Crystal record: CaZnSn (F-43m)

The starting structure is a calculated one from the Alexandria database (agm001237135).

Method
The geometry is from PBEsol (our DFT code, 420 eV cutoff) under symmetry constraints. Values from the hybrid HSE06 (our DFT code) follow a separate relaxation.

Computing times, on virtual CPUs of a shared AMD EPYC server
Method | k-points | One run
PBEsol (our DFT code) | 11×11×11 | 18 s on 1 CPU
r2SCAN (our DFT code) | 11×11×11 | 35 s on 1 CPU
MS1 (VASP) | 11×11×11 | not given
HSE06 (our DFT code) | 9×9×9 | 60 s on 4 CPUs
HSE12 (our DFT code) | 9×9×9 | 66 s on 4 CPUs
One run is the wall time to compute the 3-atom cell from scratch, at fixed geometry with those k-points, plus any analysis of its bands, orbitals and charges, which differs between methods.

The plasma energy is the unscreened one, from the bands' slopes on the Fermi surface, which was sampled on a fine grid of its own, and not on the k-mesh. It is not the plasmon's energy, which is shifted by transitions between bands. Among metals that have been measured, Drude fits to optical data mostly come within 10% of such values for simple and noble metals. They are up to about 40% lower for transition metals and their compounds, and lower still for strongly correlated ones. The resistivity is only the part that phonons cause in a perfect, ordered crystal, by the Boltzmann equation with harmonic phonons and no thermal expansion. ABINIT's is scaled to our DFT code's PBEsol plasma energy. In tests, half of 74 compounds measured 1.1 to 2 times r2SCAN's value, or 1.2 to 2.1 times PBEsol's, in part from their defects. A quarter measured more, carbides often several times as much, and a few about a third less than was computed. HSE06 tends to make a metal's bands too wide and its moments too large, so a GGA is often nearer to measurement.

Structure
The crystal is cubic (F-43m). Its primitive cell in fractional coordinates:
a, b, c = 4.665, 4.665, 4.665 Å; α, β, γ = 60°, 60°, 60°
Ca 0 0 0
Zn 0.75 0.75 0.75
Sn 0.5 0.5 0.5

Properties
Property | PBEsol | HSE06
Formation energy (eV/atom) | −0.485 | −0.466
Volume per atom (Å³) | 23.94 | 25.05
Resistivity from phonons at 300 K (mean over directions), in μΩ cm | 29.1 | n/a
Drude plasma energy (mean over directions), in eV | 2.28 | n/a

It has no band gap in PBEsol, and the states at the Fermi level are mainly Sn p and Ca d. It has none in HSE06 or HSE12 either.

Stability
At 0 K, PBEsol finds no imaginary vibration in a supercell of 192 atoms.